Triclinic Ge2SnSiO8 from first principles

This crystal was built from GeSiO4 (P21; itself made from SiO2 by substitution) by making a 1 + 1 superlattice of Si and Sn (010) planes ({100} on the underlying tetragonal axes).

Method
Our DFT code relaxed the cell in PBEsol, with our DFT code's soft PAW datasets, plane waves to 420 eV, Gaussian smearing of 0.02 eV. That geometry also served for the hybrid HSEsol (our DFT code). A copy was also relaxed with the machine-learned potential MACE-MPA-0+D3(BJ).

Computing times, on virtual CPUs of a shared Intel Xeon (Granite Rapids) server
Method | k-points | One run
PBEsol (our DFT code) | 5×5×4 | 3.5 min on 1 CPU
r2SCAN (VASP) | 5×5×4 | not given
HSEsol (our DFT code) | 3×3×2 | 6.8 min on 1 CPU
MACE-MPA-0+D3(BJ) | n/a | under 1 s on 1 CPU
One run is the wall time to compute the 12-atom cell from scratch, at fixed geometry with those k-points, plus any analysis of its bands, orbitals and charges, which differs between methods.

Properties
Property | Method and value
Band gap (eV) | PBEsol gives 3.04, HSEsol gives 4.83
Formation energy (eV/atom) | PBEsol gives −1.869, MACE-MPA-0+D3(BJ) gives −2.031
Volume per atom (Å³) | PBEsol gives 15.39, MACE-MPA-0+D3(BJ) gives 15.54
Bulk modulus (GPa) | PBEsol gives 14, MACE-MPA-0+D3(BJ) gives 17
Harmonic-mean electron mass (m_e) | PBEsol gives 0.520

In PBEsol the gap is direct; the valence edge is mainly O p. The force field rigid-ion Morse has no result, as it relaxes the crystal to another structure.

Stability
At 0 K, PBEsol finds no imaginary vibration at the zone centre.

Structure
The crystal is triclinic (P1). Its primitive cell in fractional coordinates:
a, b, c = 4.97, 5.038, 7.374 Å; α, β, γ = 89.86°, 89.95°, 89.98°
O 0.4702 0.1446 0.107
O 0.0085 0.8367 0.5739
O 0.4222 0.2229 0.6433
O 0.5849 0.7237 0.3161
O 0.1048 0.77 0.1779
O 0.513 0.6904 0.946
O 0.9642 0.3364 0.4134
O 0.9473 0.2761 0.8226
Sn 0.5637 0.3192 0.8809
Si 0.423 0.8273 0.1371
Ge 0.0749 0.1758 0.611
Ge 0.9235 0.6769 0.3708